SrZn5Se6 (C2/m)

This crystal was modelled from SrCa5Se6 (C2/m) by replacing Ca by Zn.

HSE06: hybrid DFT (VASP), gave the structure
r2SCAN: meta-GGA DFT (VASP), relaxed for itself
PET-OMat-S: machine-learned potential, relaxed for itself
HSE12: hybrid DFT (VASP), at the HSE06 geometry

Computing times, on virtual CPUs of a shared AMD EPYC server
Method | k-points | One run
HSE06 (VASP) | 2×2×2 | 6 min on 6 CPUs
r2SCAN (VASP) | 4×4×4 | 2.9 min on 6 CPUs
HSE12 (VASP) | 2×2×2 | 3.9 min on 8 CPUs
PET-OMat-S | n/a | under 1 s on 1 CPU
One run is the wall time to compute the 12-atom cell from scratch, at fixed geometry with those k-points, plus any analysis of its bands, orbitals and charges, which differs between methods. Semilocal runs correct the energies, forces and stresses of HSE06 (VASP) for a coarse k-mesh, and a single run's time leaves them out.

A machine-learned potential finds that this structure, once disturbed, distorts and gains at least 105 meV per atom. HSE12 is a refit of the screened hybrid HSE06, with more exact exchange. The HSE06 k-mesh is coarse, which can put its gap about 0.1 eV off.

{"space_group": "C2/m (No. 12)", "abc_angstrom": [6.745, 11.915, 6.801], "angles": [90, 107.81, 90], "sites": [["Zn", "2d", 0, 0.5, 0.5], ["Zn", "4g", 0, 0.2976, 0], ["Zn", "4h", 0, 0.1564, 0.5], ["Se", "4i", 0.2431, 0, 0.6963], ["Se", "8j", 0.2977, 0.179, 0.2498], ["Sr", "2a", 0, 0, 0]]}

Sr has 6 Se at 3.00 to 3.06 Å.

At 0 K, PET-OMat-S finds it unstable, with imaginary vibration at the zone centre (down to 49i cm⁻¹).

Property | Method and value
Band gap (eV) | HSE06 gives 1.77, r2SCAN gives 1.34, HSE12 gives 2.05
Formation energy (eV/atom) | HSE06 gives −0.806, r2SCAN gives −0.806, PET-OMat-S gives −0.659
Volume per atom (Å³) | HSE06 gives 21.68, r2SCAN gives 21.57, PET-OMat-S gives 22.34
Harmonic-mean electron mass (m_e) | r2SCAN gives 0.517
Harmonic-mean hole mass (m_e) | r2SCAN gives 0.83

In HSE06 the gap is indirect; the conduction edge is mainly Zn s and Se p. PBEsol in the program GPAW disagrees on the band gap, giving 0.78 eV.